Relaxed structures: Ag3Cu3Sn2

In Ag3Cu3Sn2, every Cu atom was replaced by Ni or Pd. Each began in the structure of Ag3Cu3Sn2, and the atoms and the lattice relaxed within its symmetry.

Ag3Ni3Sn2 (Pmm2), relaxed in PBE (VASP):
{"group": "Pmm2", "cell": {"a": 4.506, "b": 5.781, "c": 4.949}, "sites": [["Ag", "1c", 0.5, 0, 0.3138], ["Ag", "2h", 0.5, 0.2581, 0.8373], ["Ni", "1b", 0, 0.5, 0.6512], ["Ni", "2g", 0, 0.2691, 0.1754], ["Sn", "1a", 0, 0, 0.6767], ["Sn", "1d", 0.5, 0.5, 0.3329]]}

Ag3Pd3Sn2 (Pmm2), relaxed in PBE (VASP):
{"group": "Pmm2", "cell": {"a": 4.697, "b": 5.934, "c": 5.078}, "sites": [["Ag", "1c", 0.5, 0, 0.3241], ["Ag", "2h", 0.5, 0.2527, 0.8339], ["Pd", "1b", 0, 0.5, 0.6624], ["Pd", "2g", 0, 0.2513, 0.1708], ["Sn", "1a", 0, 0, 0.6778], ["Sn", "1d", 0.5, 0.5, 0.3263]]}

Ag3Pd3Sn2 (Pmm2), held on the lattice of Ag3Cu3Sn2, relaxed in PBE (VASP):
{"group": "Pmm2", "cell": {"a": 4.561, "b": 5.939, "c": 5.069}, "sites": [["Ag", "1c", 0.5, 0, 0.3246], ["Ag", "2h", 0.5, 0.2528, 0.8338], ["Pd", "1b", 0, 0.5, 0.6618], ["Pd", "2g", 0, 0.2517, 0.1712], ["Sn", "1a", 0, 0, 0.6776], ["Sn", "1d", 0.5, 0.5, 0.326]]}
